Computed properties of B7N6Sb (I-4m2)

This crystal was derived from B7N6P (I-4m2; itself made from BN by substitution) by replacing P by Sb.

We optimised the atoms and lattice with plane-wave PBEsol in VASP, keeping the symmetry. For comparison we relaxed it with the machine-learned potential SevenNet-l3i5.

Computing times, on virtual CPUs of a shared server
Method | k-points | One run
PBEsol (VASP) | 11×11×11 | 4.6 min on 2 CPUs
revTPSS (VASP) | 11×11×11 | 7.2 min on 8 CPUs
SevenNet-l3i5 | n/a | 1.5 s on 1 CPU
One run is the wall time to compute the 14-atom cell from scratch, at fixed geometry with those k-points, plus any analysis of its bands, orbitals and charges, which differs between methods.

An atom moved by 0.9 Å as the cell relaxed, so its bonds may not be those that it was built with. A machine-learned potential finds that this structure, once disturbed, distorts and gains at least 129 meV per atom. The density of states is a broadened average over interpolated bands, and can be 20% or more from the value at the Fermi level itself.

Property | Method and value
Formation energy (eV/atom) | PBEsol gives −0.802, SevenNet-l3i5 gives −0.763
Volume per atom (Å³) | PBEsol gives 7.49, SevenNet-l3i5 gives 7.32
Density of states within 0.4 eV of E_F (states/eV per atom) | PBEsol gives 0.08

It has no band gap in PBEsol.

At 0 K, SevenNet-l3i5 finds it unstable against strain.

data_B7N6Sb
_symmetry_space_group_name_H-M 'I-4m2'
_symmetry_Int_Tables_number 119
_cell_length_a 2.589
_cell_length_b 2.589
_cell_length_c 31.267
_cell_angle_alpha 90
_cell_angle_beta 90
_cell_angle_gamma 90
loop_
_atom_site_label
_atom_site_fract_x
_atom_site_fract_y
_atom_site_fract_z
B1 0 0 0.0573
B2 0 0 0.3854
B3 0 0 0.1708
B4 0 0 0.5
N1 0 0.5 0.086
N2 0.5 0 0.1435
N3 0.5 0 0.0287
Sb1 0 0.5 0.25